Hexagonal Li4InGe from first principles

This crystal was derived from Cu4InGe (P-6m2; itself made from Ni2In by substitution) by replacing Cu by Li.

How was it computed?
We optimised the atoms and lattice with plane-wave PBE in VASP, keeping the symmetry. For comparison we relaxed it with the machine-learned potential PET-MAD-S 1.6.

Computing times, on virtual CPUs of a shared server
Method | k-points | One run
PBE (VASP) | 10×10×7 | 69 s on 1 CPU
PET-MAD-S 1.6 | n/a | under 1 s on 1 CPU
One run is the wall time to compute the 6-atom cell from scratch, at fixed geometry with those k-points, plus any analysis of its bands, orbitals and charges, which differs between methods.

A machine-learned potential finds that this structure, once disturbed, distorts and gains at least 42 meV per atom. The density of states is a broadened average over interpolated bands, and can be 20% or more from the value at the Fermi level itself.

Where are the atoms?
The crystal is hexagonal (P-6m2). Its primitive cell in POSCAR format:
Li4InGe
1.0
4.618 0 0
-2.309 3.9993 0
0 0 5.6126
Li Ge In
4 1 1
Direct
0 0 0.2326
0 0 0.7674
0.6667 0.3333 0.5
0.3333 0.6667 0
0.6667 0.3333 0
0.3333 0.6667 0.5

What does the calculation predict?
Property | PBE | PET-MAD-S 1.6
Formation energy (eV/atom) | −0.248 | −0.259
Volume per atom (Å³) | 17.28 | 17.04
Bulk modulus (GPa) | n/a | 32
Density of states at E_F (states/eV per atom) | 0.32 | n/a

It has no band gap in PBE.

What is known of its stability?
At 0 K, PET-MAD-S 1.6 finds it unstable, with imaginary vibration at the zone centre (down to 100i cm⁻¹).